Orthorhombic K4MgFe3F12 from first principles

The starting structure is that of K4MgCu3F12 (Cmmm), with Cu replaced by Fe.

Method
VASP relaxed the atoms and the lattice in PBE+U, with PBE PAW potentials (F, Mg, K_sv, Fe_pv), a 520 eV cutoff, Gaussian smearing of 0.05 eV, U = 5.3 eV on Fe d and 3×3×6 k-points along the computed cell's own vectors. r2SCAN was run once at that geometry, with no U, from the same starting spins. The spins are collinear and spin–orbit coupling is left out, so no moment has an orbital part. An atom's moment is the part within a sphere round it, so the atoms' moments needn't add up to the cell's. In a test, such moments on V to Ni lay typically 0.2 to 0.4 μB from measured ordered moments. In a test, a search of spin orders like the one below ended with antiparallel spins for three in four known antiferromagnets, and with parallel ones for seven in eight ferromagnets.

Computing times, on virtual CPUs of a shared server
Method | k-points | Work | Runs | Total CPU time
PBE+U (VASP) | 3×3×6 | 1 cell of 20 atoms, relaxed | 7 | 7.4 h
r2SCAN (VASP) | 3×3×6 | 1 cell of 20 atoms, fixed geometry | 1 | 2.1 h
A total includes any relaxation, mostly from another method's geometry, and further runs for band edges, spin states, other properties or references, whose cells and meshes can differ.

The PBE+U formation energy is against the pure elements, each relaxed by the same method but with no U on Fe. It includes the fitted corrections of Wang et al. (2021) that the Materials Project uses: −0.462 eV for each F and −2.256 eV for each Fe. In a test on known compounds, such values lay typically 0.05 eV per atom from measured enthalpies, and over 0.18 in one case of ten. It doesn't show whether the crystal is stable against other compounds.

Structure
The crystal is orthorhombic, Cmmm (No. 65), with a = 8.387 Å, b = 16.611 Å, c = 4.126 Å. These and the sites are of the conventional cell, and the computed one has 20 atoms.

Element | Site | Position | Spin moment in PBE+U (μB) | Spin moment in r2SCAN (μB)
F | 4g | 0.2409, 0, 0 | 0.02 | 0.03
F | 4e | 1/4, 1/4, 0 | 0.03 | 0.07
F | 4i | 0, 0.3769, 0 | 0.04 | 0.07
F | 4i | 0, 0.1208, 0 | 0.02 | 0.03
F | 2c | 0, 1/2, 1/2 | 0.03 | 0.08
F | 4j | 0, 0.2491, 1/2 | 0.05 | 0.08
F | 2d | 0, 0, 1/2 | 0.00 | 0.00
Mg | 2a | 0, 0, 0 | 0.00 | 0.00
K | 8q | 0.2480, 0.1218, 1/2 | 0.00 | 0.00
Fe | 4i | 0, 0.2484, 0 | 3.80 | 3.72
Fe | 2b | 0, 1/2, 0 | 3.79 | 3.70

Results
Net spin moment of the 20-atom cell: PBE+U gives 12.00 μB, r2SCAN gives 12.00 μB
Formation energy: PBE+U gives −2.996 eV/atom
Volume: PBE+U gives 14.37 Å³ per atom

In PBE+U the state given has parallel spins, and a gap at the computed k-points. Its spins started with sizes of 5 μB on Fe. The crystal was first relaxed from a start with parallel spins, and two other patterns of signs were then tried at that geometry. The first state is the one given. The nearest other had antiparallel spins that don't cancel, with a net moment of 4.00 μB for this cell, and lay 5 meV per atom of Fe above it. So small a difference leaves the true order open. The relaxation kept the symmetry of the atoms and their starting spins. Any distortions of under 0.02 Å were then averaged out.